Relaxed structures: TiNb3C3

One point defect at a time was put into TiNb3C3: C vacancy (site 2 of 3); Ti vacancy; N interstitial. The perfect cell has 28 atoms. Its lattice was held, and the atoms relaxed.

TiNb3C3 (R3m), relaxed in r2SCAN+SOC:
{"group": "R3m", "cell": {"a": 3.116, "c": 30.68}, "sites": [["C", "3a", 0, 0, 0.0055], ["C", "3a", 0, 0, 0.4967], ["C", "3a", 0, 0, 0.9159], ["Nb", "3a", 0, 0, 0.206], ["Nb", "3a", 0, 0, 0.6266], ["Nb", "3a", 0, 0, 0.7907], ["Ti", "3a", 0, 0, 0.3735]]}

A neutral C vacancy (site 2 of 3) in TiNb3C3 (R3m), 28-atom cell, relaxed in r2SCAN:
{"group": "R3m", "cell": {"a": 6.231, "c": 30.684}, "sites": [["C", "3a", 0, 0, 0.4964], ["C", "3a", 0, 0, 0.9178], ["C", "9b", 0.0005, 0.5003, 0.4966], ["C", "9b", 0.0031, 0.5015, 0.9161], ["C", "9b", 0.167, 0.3339, 0.3387], ["Nb", "3a", 0, 0, 0.2058], ["Nb", "3a", 0, 0, 0.6272], ["Nb", "3a", 0, 0, 0.7899], ["Nb", "9b", 0.0002, 0.5001, 0.7906], ["Nb", "9b", 0.167, 0.3341, 0.5398], ["Nb", "9b", 0.1672, 0.3344, 0.9586], ["Ti", "3a", 0, 0, 0.3724], ["Ti", "9b", 0.0125, 0.5062, 0.3746]]}

A neutral C vacancy (site 2 of 3) in TiNb3C3 (R3m), 28-atom cell, relaxed in PBEsol:
{"group": "R3m", "cell": {"a": 6.187, "c": 30.419}, "sites": [["C", "3a", 0, 0, 0.0821], ["C", "3a", 0, 0, 0.5035], ["C", "9b", 0.0003, 0.5001, 0.9948], ["C", "9b", 0.1669, 0.3339, 0.8369], ["C", "9b", 0.1682, 0.3365, 0.417], ["Nb", "3a", 0, 0, 0.2102], ["Nb", "3a", 0, 0, 0.3729], ["Nb", "3a", 0, 0, 0.7941], ["Nb", "9b", 0.0007, 0.5003, 0.7935], ["Nb", "9b", 0.0009, 0.5004, 0.3745], ["Nb", "9b", 0.1667, 0.3334, 0.5429], ["Ti", "3a", 0, 0, 0.6274], ["Ti", "9b", 0.1726, 0.3452, 0.9587]]}

A neutral C vacancy (site 2 of 3) in TiNb3C3 (R3m), 28-atom cell, relaxed in r2SCAN+SOC:
{"group": "R3m", "cell": {"a": 6.232, "c": 30.68}, "sites": [["C", "3a", 0, 0, 0.0822], ["C", "3a", 0, 0, 0.5036], ["C", "9b", 0.0006, 0.5003, 0.9946], ["C", "9b", 0.1669, 0.3339, 0.8367], ["C", "9b", 0.1682, 0.3364, 0.4172], ["Nb", "3a", 0, 0, 0.2102], ["Nb", "3a", 0, 0, 0.3728], ["Nb", "3a", 0, 0, 0.7942], ["Nb", "9b", 0.0007, 0.5004, 0.7936], ["Nb", "9b", 0.0011, 0.5005, 0.3747], ["Nb", "9b", 0.1668, 0.3336, 0.5428], ["Ti", "3a", 0, 0, 0.6276], ["Ti", "9b", 0.1729, 0.3459, 0.9587]]}

A neutral Ti vacancy in TiNb3C3 (R3m), 28-atom cell, relaxed in r2SCAN:
{"group": "R3m", "cell": {"a": 6.231, "c": 30.684}, "sites": [["C", "3a", 0, 0, 0.4162], ["C", "3a", 0, 0, 0.5066], ["C", "3a", 0, 0, 0.9956], ["C", "9b", 0.0021, 0.5011, 0.4162], ["C", "9b", 0.1674, 0.3347, 0.3305], ["C", "9b", 0.1685, 0.3371, 0.8378], ["Nb", "3a", 0, 0, 0.1232], ["Nb", "3a", 0, 0, 0.2909], ["Nb", "3a", 0, 0, 0.7082], ["Nb", "9b", 0.0038, 0.5019, 0.2915], ["Nb", "9b", 0.1671, 0.3341, 0.0402], ["Nb", "9b", 0.1686, 0.3371, 0.4611], ["Ti", "9b", 0.0144, 0.5072, 0.8713]]}

A neutral Ti vacancy in TiNb3C3 (R3m), 28-atom cell, relaxed in PBEsol:
{"group": "R3m", "cell": {"a": 6.187, "c": 30.419}, "sites": [["C", "3a", 0, 0, 0.0045], ["C", "3a", 0, 0, 0.4937], ["C", "3a", 0, 0, 0.5835], ["C", "9b", 0.0014, 0.5007, 0.0031], ["C", "9b", 0.0022, 0.5011, 0.4953], ["C", "9b", 0.1677, 0.3355, 0.917], ["Nb", "3a", 0, 0, 0.2921], ["Nb", "3a", 0, 0, 0.709], ["Nb", "3a", 0, 0, 0.8765], ["Nb", "9b", 0.0006, 0.5003, 0.2932], ["Nb", "9b", 0.003, 0.5015, 0.8724], ["Nb", "9b", 0.1683, 0.3365, 0.0422], ["Ti", "9b", 0.1731, 0.3462, 0.4616]]}

A neutral Ti vacancy in TiNb3C3 (R3m), 28-atom cell, relaxed in r2SCAN+SOC:
{"group": "R3m", "cell": {"a": 6.232, "c": 30.68}, "sites": [["C", "3a", 0, 0, 0.0044], ["C", "3a", 0, 0, 0.4935], ["C", "3a", 0, 0, 0.5838], ["C", "9b", 0.0014, 0.5007, 0.0028], ["C", "9b", 0.0037, 0.5018, 0.4955], ["C", "9b", 0.1677, 0.3354, 0.9172], ["Nb", "3a", 0, 0, 0.2918], ["Nb", "3a", 0, 0, 0.709], ["Nb", "3a", 0, 0, 0.8768], ["Nb", "9b", 0.0008, 0.5004, 0.2932], ["Nb", "9b", 0.0038, 0.5019, 0.8722], ["Nb", "9b", 0.1685, 0.3371, 0.0418], ["Ti", "9b", 0.1739, 0.3477, 0.4621]]}

A neutral N interstitial in TiNb3C3 (R3m), 28-atom cell, relaxed in r2SCAN:
{"group": "R3m", "cell": {"a": 6.231, "c": 30.684}, "sites": [["C", "3a", 0, 0, 0.001], ["C", "3a", 0, 0, 0.4977], ["C", "3a", 0, 0, 0.915], ["C", "9b", 0.0011, 0.5006, 0.0059], ["C", "9b", 0.1669, 0.3337, 0.8308], ["C", "9b", 0.167, 0.3341, 0.2492], ["N", "3a", 0, 0, 0.0825], ["Nb", "3a", 0, 0, 0.2066], ["Nb", "3a", 0, 0, 0.628], ["Nb", "3a", 0, 0, 0.7906], ["Nb", "9b", 0.0016, 0.5008, 0.2061], ["Nb", "9b", 0.007, 0.5035, 0.7907], ["Nb", "9b", 0.1669, 0.3339, 0.9598], ["Ti", "3a", 0, 0, 0.373], ["Ti", "9b", 0.1719, 0.3437, 0.7067]]}

A neutral N interstitial in TiNb3C3 (R3m), 28-atom cell, relaxed in PBEsol:
{"group": "R3m", "cell": {"a": 6.187, "c": 30.419}, "sites": [["C", "3a", 0, 0, 0.0846], ["C", "3a", 0, 0, 0.5027], ["C", "3a", 0, 0, 0.9989], ["C", "9b", 0.0009, 0.5004, 0.0839], ["C", "9b", 0.1668, 0.3336, 0.836], ["C", "9b", 0.1674, 0.3349, 0.3276], ["N", "3a", 0, 0, 0.9179], ["Nb", "3a", 0, 0, 0.2095], ["Nb", "3a", 0, 0, 0.3719], ["Nb", "3a", 0, 0, 0.7934], ["Nb", "9b", 0.0009, 0.5004, 0.3735], ["Nb", "9b", 0.1674, 0.3349, 0.1272], ["Nb", "9b", 0.1704, 0.3408, 0.5427], ["Ti", "3a", 0, 0, 0.6268], ["Ti", "9b", 0.0102, 0.5051, 0.6266]]}

A neutral N interstitial in TiNb3C3 (R3m), 28-atom cell, relaxed in r2SCAN+SOC:
{"group": "R3m", "cell": {"a": 6.232, "c": 30.68}, "sites": [["C", "3a", 0, 0, 0.085], ["C", "3a", 0, 0, 0.5023], ["C", "3a", 0, 0, 0.999], ["C", "9b", 0.0004, 0.5002, 0.5026], ["C", "9b", 0.0008, 0.5004, 0.0841], ["C", "9b", 0.1672, 0.3345, 0.3275], ["N", "3a", 0, 0, 0.9175], ["Nb", "3a", 0, 0, 0.2094], ["Nb", "3a", 0, 0, 0.372], ["Nb", "3a", 0, 0, 0.7934], ["Nb", "9b", 0.0006, 0.5003, 0.3736], ["Nb", "9b", 0.1675, 0.335, 0.1272], ["Nb", "9b", 0.1702, 0.3403, 0.5426], ["Ti", "3a", 0, 0, 0.627], ["Ti", "9b", 0.0104, 0.5052, 0.6266]]}
